Relaxed structures: CdZnSe2

Biaxial strain was applied to CdZnSe2 in the (001) plane. Positive strain is tensile. The atoms and the rest of the lattice relaxed, so that the only stress is the imposed one.

CdZnSe2 (P-4m2), +1% biaxial strain in the (001) plane, relaxed in r2SCAN (VASP):
{"group": "P-4m2", "cell": {"a": 4.188, "c": 5.89}, "sites": [["Cd", "1a", 0, 0, 0], ["Se", "2g", 0, 0.5, 0.7257], ["Zn", "1c", 0.5, 0.5, 0.5]]}

CdZnSe2 (P-4m2), +1% biaxial strain in the (001) plane, relaxed in PBEsol (GPAW):
{"group": "P-4m2", "cell": {"a": 4.16, "c": 5.827}, "sites": [["Cd", "1a", 0, 0, 0], ["Se", "2g", 0, 0.5, 0.7269], ["Zn", "1c", 0.5, 0.5, 0.5]]}

CdZnSe2 (P-4m2), +2% biaxial strain in the (001) plane, relaxed in r2SCAN (VASP):
{"group": "P-4m2", "cell": {"a": 4.229, "c": 5.813}, "sites": [["Cd", "1a", 0, 0, 0], ["Se", "2g", 0, 0.5, 0.7256], ["Zn", "1c", 0.5, 0.5, 0.5]]}

CdZnSe2 (P-4m2), +2% biaxial strain in the (001) plane, relaxed in PBEsol (GPAW):
{"group": "P-4m2", "cell": {"a": 4.201, "c": 5.748}, "sites": [["Cd", "1a", 0, 0, 0], ["Se", "2g", 0, 0.5, 0.7267], ["Zn", "1c", 0.5, 0.5, 0.5]]}

CdZnSe2 (P-4m2), +3% biaxial strain in the (001) plane, relaxed in r2SCAN (VASP):
{"group": "P-4m2", "cell": {"a": 4.271, "c": 5.735}, "sites": [["Cd", "1a", 0, 0, 0], ["Se", "2g", 0, 0.5, 0.7253], ["Zn", "1c", 0.5, 0.5, 0.5]]}

CdZnSe2 (P-4m2), +3% biaxial strain in the (001) plane, relaxed in PBEsol (GPAW):
{"group": "P-4m2", "cell": {"a": 4.243, "c": 5.667}, "sites": [["Cd", "1a", 0, 0, 0], ["Se", "2g", 0, 0.5, 0.7265], ["Zn", "1c", 0.5, 0.5, 0.5]]}

CdZnSe2 (P-4m2), +3% biaxial strain in the (001) plane, other dimensions held, relaxed in r2SCAN (VASP):
{"group": "P-4m2", "cell": {"a": 4.271, "c": 5.97}, "sites": [["Cd", "1a", 0, 0, 0], ["Se", "2g", 0, 0.5, 0.7263], ["Zn", "1c", 0.5, 0.5, 0.5]]}

CdZnSe2 (P-4m2), +3% biaxial strain in the (001) plane, other dimensions held, relaxed in PBEsol (GPAW):
{"group": "P-4m2", "cell": {"a": 4.243, "c": 5.905}, "sites": [["Cd", "1a", 0, 0, 0], ["Se", "2g", 0, 0.5, 0.7275], ["Zn", "1c", 0.5, 0.5, 0.5]]}
